Computed properties of TaNTe (R-3m)

This crystal was derived from TaNS (R-3m) by replacing S by Te.

How was it computed?
Structure relaxed by r2SCAN+D3(BJ) in the program VASP. Relaxed separately: rev-vdW-DF2 (Quantum ESPRESSO) and optPBE-vdW (VASP).

Computing times, on virtual CPUs of a shared Intel Xeon server
Method | k-points | One run
r2SCAN+D3(BJ) (VASP) | 12×12×12 | not given
rev-vdW-DF2 (Quantum ESPRESSO) | 12×12×12 | 2.9 min on 8 CPUs
optPBE-vdW (VASP) | 12×12×12 | not given
revTPSS (VASP) | 12×12×12 | not given
HSE06+D3(BJ) (VASP) | 7×7×7 | not given
One run is the wall time to compute the 6-atom cell from scratch, at fixed geometry with those k-points, plus any analysis of its bands, orbitals and charges, which differs between methods.

optPBE-vdW is a nonlocal van der Waals functional whose exchange was fitted to molecular dimers. The density of states is a broadened average over interpolated bands, and can be 20% or more from the value at the Fermi level itself.

What does the calculation predict?
Method | Formation energy (eV/atom) | Volume per atom (Å³) | Density of states at E_F (states/eV per atom)
r2SCAN+D3(BJ) | −0.902 | 18.57 | 0.28
rev-vdW-DF2 | −0.819 | 18.70 | 0.31
optPBE-vdW | −0.794 | 19.49 | 0.31

It has no band gap in r2SCAN+D3(BJ), and the states at the Fermi level are mainly Ta d.

Where are the atoms?
data_TaNTe
_symmetry_space_group_name_H-M 'R-3m'
_symmetry_Int_Tables_number 166
_cell_length_a 3.532
_cell_length_b 3.532
_cell_length_c 30.937
_cell_angle_alpha 90
_cell_angle_beta 90
_cell_angle_gamma 120
loop_
_atom_site_label
_atom_site_fract_x
_atom_site_fract_y
_atom_site_fract_z
N1 0 0 0.1395
Te1 0 0 0.3915
Ta1 0 0 0.2088